Hexagonal Tm8CoIn3 from first principles

The starting structure is Materials Project mp-1192642.

VASP relaxed the atoms and the lattice in PBE, with PBE PAW potentials (Co, In_d, Tm_3), a 520 eV cutoff, Gaussian smearing of 0.1 eV and 3×3×4 k-points along the computed cell's own vectors. The spins are collinear and spin–orbit coupling is left out, so no moment has an orbital part. An atom's moment is the part within a sphere round it, so the atoms' moments needn't add up to the cell's.

Computing times, on virtual CPUs of a shared Intel Xeon server
Method | k-points | Work | Runs | Total CPU time
PBE (VASP) | 3×3×4 | 1 cell of 24 atoms, relaxed | 3 | 3.9 h
A total includes any relaxation, mostly from another method's geometry, and further runs for band edges, spin states, other properties or references, whose cells and meshes can differ.

The 4f electrons of Tm are frozen in the core, as in Tm³⁺, so no computed moment includes theirs. By Hund's rules the free ion has 7 μB, from spin and orbit together, and a crystal's field can lower that. The PBE formation energy is against the pure elements, each relaxed by the same method, and has no fitted corrections. In a test on known compounds, such values lay typically 0.05 eV per atom from measured enthalpies, and over 0.18 in one case of ten. It doesn't show whether the crystal is stable against other compounds.

Net spin moment of the 24-atom cell, without the 4f electrons of Tm: PBE gives 0.00 μB
Formation energy: PBE gives −0.360 eV/atom
Volume: PBE gives 26.15 Å³ per atom

In PBE the state given has no atom with a moment of 0.1 μB or more, and no gap or one of under 0.1 eV. Its spins started with sizes of 2.5 μB on Co. The crystal was first relaxed from a start with parallel spins, and one other pattern of signs was then tried at that geometry. That ended with much the same moments as the first. An order that wasn't tried may lie lower. The relaxation kept the symmetry of the atoms and their starting spins. Any distortions of under 0.02 Å were then averaged out.

The crystal is hexagonal (P63mc). Its 24-atom cell in JSON:
{"lattice_angstrom": [[10.227, 0.0, 0.0], [-5.1135, 8.8569, 0.0], [0.0, 0.0, 6.9283]], "species": ["Co", "Co", "In", "In", "In", "In", "In", "In", "Tm", "Tm", "Tm", "Tm", "Tm", "Tm", "Tm", "Tm", "Tm", "Tm", "Tm", "Tm", "Tm", "Tm", "Tm", "Tm"], "fractional": [[0.3333, 0.6667, 0.7907], [0.6667, 0.3333, 0.2907], [0.6747, 0.8373, 0.2603], [0.1627, 0.8373, 0.2603], [0.1627, 0.3253, 0.2603], [0.3253, 0.1627, 0.7603], [0.8373, 0.1627, 0.7603], [0.8373, 0.6747, 0.7603], [0.07, 0.535, 0.0141], [0.465, 0.535, 0.0141], [0.465, 0.93, 0.0141], [0.93, 0.465, 0.5141], [0.535, 0.465, 0.5141], [0.535, 0.07, 0.5141], [0.3577, 0.1788, 0.2201], [0.8212, 0.1788, 0.2201], [0.8212, 0.6423, 0.2201], [0.6423, 0.8212, 0.7201], [0.1788, 0.8212, 0.7201], [0.1788, 0.3577, 0.7201], [0.3333, 0.6667, 0.4049], [0.6667, 0.3333, 0.9049], [0.0, 0.0, 0.0], [0.0, 0.0, 0.5]]}

Spin moments in μB, without the 4f electrons of Tm, in the same order of atoms:
PBE: 0.00 0.00 0.00 0.00 0.00 0.00 0.00 0.00 0.00 0.00 0.00 0.00 0.00 0.00 0.00 0.00 0.00 0.00 0.00 0.00 0.00 0.00 0.00 0.00

The measured lattice constant a is 10.1863 Å (Dzevenko et al., 2013; one of 2 reports), while PBE gives 10.227 Å. The measured lattice constant c is 6.8461 Å (Dzevenko et al., 2013; one of 2 reports), while PBE gives 6.928 Å.